Relaxed structures: CoAgAlAs

Biaxial strain was applied to CoAgAlAs in the (001) plane. Positive strain is tensile. Indices refer to the conventional cell of the ordered crystal (Pm). The atoms and the rest of the lattice relaxed, so that the only stress is the imposed one.

CoAgAlAs (Pm), -0.75% biaxial strain in the (001) plane, relaxed in PBE (VASP):
{"group": "Pm", "cell": {"a": 6.578, "b": 2.968, "c": 6.689, "beta": 108.0}, "sites": [["Ag", "1a", 0.97, 0, 0.0869], ["Ag", "1b", 0.2621, 0.5, 0.4729], ["Al", "1b", 0.6106, 0.5, 0.8154], ["Al", "1b", 0.8069, 0.5, 0.3265], ["As", "1a", 0.0144, 0, 0.6925], ["As", "1a", 0.424, 0, 0.1756], ["Co", "1a", 0.6447, 0, 0.5218], ["Co", "1b", 0.2674, 0.5, 0.9084]]}

CoAgAlAs (Pm), -1.5% biaxial strain in the (001) plane, relaxed in PBE (VASP):
{"group": "Pm", "cell": {"a": 6.529, "b": 2.945, "c": 6.735, "beta": 107.78}, "sites": [["Ag", "1a", 0.9699, 0, 0.0866], ["Ag", "1b", 0.2614, 0.5, 0.4736], ["Al", "1b", 0.6113, 0.5, 0.8141], ["Al", "1b", 0.8088, 0.5, 0.3276], ["As", "1a", 0.0133, 0, 0.6933], ["As", "1a", 0.4245, 0, 0.1757], ["Co", "1a", 0.6433, 0, 0.5208], ["Co", "1b", 0.2674, 0.5, 0.9084]]}

CoAgAlAs (Pm), -2.25% biaxial strain in the (001) plane, relaxed in PBE (VASP):
{"group": "Pm", "cell": {"a": 6.479, "b": 2.923, "c": 6.782, "beta": 107.57}, "sites": [["Ag", "1a", 0.9694, 0, 0.086], ["Ag", "1b", 0.2608, 0.5, 0.4741], ["Al", "1b", 0.6117, 0.5, 0.8127], ["Al", "1b", 0.8106, 0.5, 0.3287], ["As", "1a", 0.0125, 0, 0.6939], ["As", "1a", 0.4252, 0, 0.176], ["Co", "1a", 0.6422, 0, 0.52], ["Co", "1b", 0.2676, 0.5, 0.9086]]}

CoAgAlAs (Pm), -2.25% biaxial strain in the (001) plane, other dimensions held, relaxed in PBE (VASP):
{"group": "Pm", "cell": {"a": 6.479, "b": 2.923, "c": 6.628, "beta": 107.85}, "sites": [["Ag", "1a", 0.9717, 0, 0.0862], ["Ag", "1b", 0.2612, 0.5, 0.4733], ["Al", "1b", 0.6128, 0.5, 0.819], ["Al", "1b", 0.8066, 0.5, 0.3255], ["As", "1a", 0.0126, 0, 0.6898], ["As", "1a", 0.4256, 0, 0.1757], ["Co", "1a", 0.6423, 0, 0.5237], ["Co", "1b", 0.2672, 0.5, 0.9069]]}
